Relaxed structures: Cd2Hg3Te5

In Cd2Hg3Te5, every Cd atom was replaced by Mg, Zn or Pb. Each began in the structure of Cd2Hg3Te5, and the atoms and the lattice relaxed within its symmetry.

Cd2Hg3Te5 (I-4m2), relaxed in PBEsol (VASP):
{"group": "I-4m2", "cell": {"a": 4.62, "c": 32.315}, "sites": [["Cd", "4e", 0, 0, 0.0999], ["Hg", "2b", 0, 0, 0.5], ["Hg", "4e", 0, 0, 0.3001], ["Te", "2c", 0, 0.5, 0.25], ["Te", "4f", 0, 0.5, 0.0502], ["Te", "4f", 0, 0.5, 0.6497]]}

Cd2Hg3Te5 (I-4m2), relaxed in LDA (SIESTA):
{"group": "I-4m2", "cell": {"a": 4.567, "c": 32.059}, "sites": [["Cd", "4e", 0, 0, 0.4001], ["Hg", "2a", 0, 0, 0], ["Hg", "4e", 0, 0, 0.1997], ["Te", "2d", 0, 0.5, 0.75], ["Te", "4f", 0, 0.5, 0.1496], ["Te", "4f", 0, 0.5, 0.5502]]}

Mg2Hg3Te5 (I-4m2), relaxed in PBEsol (VASP):
{"group": "I-4m2", "cell": {"a": 4.614, "c": 32.048}, "sites": [["Hg", "2b", 0, 0, 0.5], ["Hg", "4e", 0, 0, 0.3005], ["Mg", "4e", 0, 0, 0.0997], ["Te", "2c", 0, 0.5, 0.25], ["Te", "4f", 0, 0.5, 0.0509], ["Te", "4f", 0, 0.5, 0.6485]]}

Mg2Hg3Te5 (I-4m2), relaxed in LDA (SIESTA):
{"group": "I-4m2", "cell": {"a": 4.572, "c": 31.781}, "sites": [["Hg", "2b", 0, 0, 0.5], ["Hg", "4e", 0, 0, 0.3007], ["Mg", "4e", 0, 0, 0.0997], ["Te", "2c", 0, 0.5, 0.25], ["Te", "4f", 0, 0.5, 0.0508], ["Te", "4f", 0, 0.5, 0.6487]]}

Zn2Hg3Te5 (I-4m2), relaxed in PBEsol (VASP):
{"group": "I-4m2", "cell": {"a": 4.481, "c": 31.695}, "sites": [["Hg", "2b", 0, 0, 0.5], ["Hg", "4e", 0, 0, 0.3032], ["Te", "2c", 0, 0.5, 0.25], ["Te", "4f", 0, 0.5, 0.0534], ["Te", "4f", 0, 0.5, 0.6433], ["Zn", "4e", 0, 0, 0.0984]]}

Zn2Hg3Te5 (I-4m2), relaxed in LDA (SIESTA):
{"group": "I-4m2", "cell": {"a": 4.448, "c": 31.583}, "sites": [["Hg", "2b", 0, 0, 0.5], ["Hg", "4e", 0, 0, 0.303], ["Te", "2c", 0, 0.5, 0.25], ["Te", "4f", 0, 0.5, 0.0532], ["Te", "4f", 0, 0.5, 0.6438], ["Zn", "4e", 0, 0, 0.0985]]}

Pb2Hg3Te5 (I-4m2), unstable to distortion according to a learned potential, relaxed in PBEsol (VASP):
{"group": "I-4m2", "cell": {"a": 4.73, "c": 34.999}, "sites": [["Hg", "2b", 0, 0, 0.5], ["Hg", "4e", 0, 0, 0.2945], ["Pb", "4e", 0, 0, 0.1027], ["Te", "2c", 0, 0.5, 0.25], ["Te", "4f", 0, 0.5, 0.0448], ["Te", "4f", 0, 0.5, 0.6606]]}

Pb2Hg3Te5 (I-4m2), unstable to distortion according to a learned potential, relaxed in LDA (SIESTA):
{"group": "I-4m2", "cell": {"a": 4.687, "c": 34.639}, "sites": [["Hg", "2b", 0, 0, 0.5], ["Hg", "4e", 0, 0, 0.2948], ["Pb", "4e", 0, 0, 0.1028], ["Te", "2c", 0, 0.5, 0.25], ["Te", "4f", 0, 0.5, 0.0447], ["Te", "4f", 0, 0.5, 0.6608]]}

Zn2Hg3Te5 (I-4m2), held on the lattice of Cd2Hg3Te5, relaxed in PBEsol (VASP):
{"group": "I-4m2", "cell": {"a": 4.62, "c": 32.315}, "sites": [["Hg", "2b", 0, 0, 0.5], ["Hg", "4e", 0, 0, 0.303], ["Te", "2c", 0, 0.5, 0.25], ["Te", "4f", 0, 0.5, 0.0532], ["Te", "4f", 0, 0.5, 0.6437], ["Zn", "4e", 0, 0, 0.0984]]}

Zn2Hg3Te5 (I-4m2), held on the lattice of Cd2Hg3Te5, relaxed in r2SCAN (VASP):
{"group": "I-4m2", "cell": {"a": 4.659, "c": 32.678}, "sites": [["Hg", "2b", 0, 0, 0.5], ["Hg", "4e", 0, 0, 0.3031], ["Te", "2c", 0, 0.5, 0.25], ["Te", "4f", 0, 0.5, 0.0533], ["Te", "4f", 0, 0.5, 0.6434], ["Zn", "4e", 0, 0, 0.0983]]}

Zn2Hg3Te5 (I-4m2), held on the lattice of Cd2Hg3Te5, relaxed in LDA (SIESTA):
{"group": "I-4m2", "cell": {"a": 4.568, "c": 32.055}, "sites": [["Hg", "2b", 0, 0, 0.5], ["Hg", "4e", 0, 0, 0.3028], ["Te", "2c", 0, 0.5, 0.25], ["Te", "4f", 0, 0.5, 0.053], ["Te", "4f", 0, 0.5, 0.6443], ["Zn", "4e", 0, 0, 0.0986]]}
